Relaxed structures: Sc3ZnN2

In Sc3ZnN2, one Zn atom in 8 was replaced by Mg, Al or Co. All runs used one cell of 48 atoms, in which the atoms and the lattice relaxed.

Sc3ZnN2 (P63/mmc), relaxed in PBEsol:
{"group": "P6_3/mmc", "cell": {"a": 3.166, "c": 19.343}, "sites": [["N", "4f", "1/3", "2/3", 0.5686], ["Sc", "2a", 0, 0, 0], ["Sc", "4f", "1/3", "2/3", 0.1291], ["Zn", "2b", 0, 0, 0.25]]}

Mg substituting for Zn in Sc3ZnN2 (P63/mmc), 1 in 8, relaxed in PBEsol:
{"group": "P-6m2", "cell": {"a": 6.334, "c": 19.563}, "sites": [["Mg", "1a", 0, 0, 0], ["N", "2h", "1/3", "2/3", 0.1857], ["N", "2i", "2/3", "1/3", 0.3207], ["N", "6n", 0.1665, 0.3329, 0.3206], ["N", "6n", 0.3348, 0.1674, 0.1844], ["Sc", "2g", 0, 0, 0.2531], ["Sc", "2h", "1/3", "2/3", 0.3802], ["Sc", "2i", "2/3", "1/3", 0.1227], ["Sc", "6n", 0.168, 0.3361, 0.1266], ["Sc", "6n", 0.3332, 0.1666, 0.3806], ["Sc", "6n", 0.5008, 0.0016, 0.253], ["Zn", "1b", 0, 0, 0.5], ["Zn", "3j", 0.0213, 0.5106, 0], ["Zn", "3k", 0.0017, 0.5009, 0.5]]}

Mg substituting for Zn in Sc3ZnN2 (P63/mmc), 1 in 8, relaxed in r2SCAN:
{"group": "P-6m2", "cell": {"a": 6.386, "c": 19.665}, "sites": [["Mg", "1a", 0, 0, 0], ["N", "2h", "1/3", "2/3", 0.1859], ["N", "2i", "2/3", "1/3", 0.3205], ["N", "6n", 0.1664, 0.3328, 0.3203], ["N", "6n", 0.335, 0.1675, 0.1847], ["Sc", "2g", 0, 0, 0.2533], ["Sc", "2h", "1/3", "2/3", 0.381], ["Sc", "2i", "2/3", "1/3", 0.1218], ["Sc", "6n", 0.168, 0.336, 0.126], ["Sc", "6n", 0.3332, 0.1666, 0.3815], ["Sc", "6n", 0.5009, 0.0017, 0.2532], ["Zn", "1b", 0, 0, 0.5], ["Zn", "3j", 0.0219, 0.511, 0], ["Zn", "3k", 0.0021, 0.501, 0.5]]}

Al substituting for Zn in Sc3ZnN2 (P63/mmc), 1 in 8, relaxed in PBEsol:
{"group": "P-6m2", "cell": {"a": 6.334, "c": 19.393}, "sites": [["Al", "1a", 0, 0, 0], ["N", "2h", "1/3", "2/3", 0.1827], ["N", "2i", "2/3", "1/3", 0.3191], ["N", "6n", 0.1666, 0.3331, 0.3191], ["N", "6n", 0.3344, 0.1672, 0.1819], ["Sc", "2g", 0, 0, 0.2511], ["Sc", "2h", "1/3", "2/3", 0.3794], ["Sc", "2i", "2/3", "1/3", 0.1201], ["Sc", "6n", 0.1669, 0.3338, 0.1229], ["Sc", "6n", 0.3333, 0.1667, 0.3796], ["Sc", "6n", 0.5003, 0.0007, 0.2508], ["Zn", "1b", 0, 0, 0.5], ["Zn", "3j", 0.0238, 0.5119, 0], ["Zn", "3k", 0.0007, 0.5004, 0.5]]}

Al substituting for Zn in Sc3ZnN2 (P63/mmc), 1 in 8, relaxed in r2SCAN:
{"group": "P-6m2", "cell": {"a": 6.387, "c": 19.491}, "sites": [["Al", "1a", 0, 0, 0], ["N", "2h", "1/3", "2/3", 0.183], ["N", "2i", "2/3", "1/3", 0.3188], ["N", "6n", 0.1666, 0.3331, 0.3189], ["N", "6n", 0.3341, 0.167, 0.1821], ["Sc", "2g", 0, 0, 0.2512], ["Sc", "2h", "1/3", "2/3", 0.3803], ["Sc", "2i", "2/3", "1/3", 0.1195], ["Sc", "6n", 0.1672, 0.3344, 0.1222], ["Sc", "6n", 0.3333, 0.1667, 0.3805], ["Sc", "6n", 0.5004, 0.0007, 0.2509], ["Zn", "1b", 0, 0, 0.5], ["Zn", "3j", 0.0202, 0.5101, 0], ["Zn", "3k", 0.0009, 0.5005, 0.5]]}

Co substituting for Zn in Sc3ZnN2 (P63/mmc), 1 in 8, spin-polarized, relaxed in PBEsol:
{"group": "P-6m2", "cell": {"a": 6.32, "c": 19.199}, "sites": [["Co", "1a", 0, 0, 0], ["N", "2h", "1/3", "2/3", 0.1787], ["N", "2i", "2/3", "1/3", 0.317], ["N", "6n", 0.1668, 0.3335, 0.3171], ["N", "6n", 0.333, 0.1665, 0.1791], ["Sc", "2g", 0, 0, 0.2475], ["Sc", "2h", "1/3", "2/3", 0.378], ["Sc", "2i", "2/3", "1/3", 0.1182], ["Sc", "6n", 0.0011, 0.5006, 0.2472], ["Sc", "6n", 0.1654, 0.3308, 0.1164], ["Sc", "6n", 0.3335, 0.1668, 0.3777], ["Zn", "1b", 0, 0, 0.5], ["Zn", "3j", 0.0022, 0.5011, 0], ["Zn", "3k", 0.5007, 0.0015, 0.5]]}
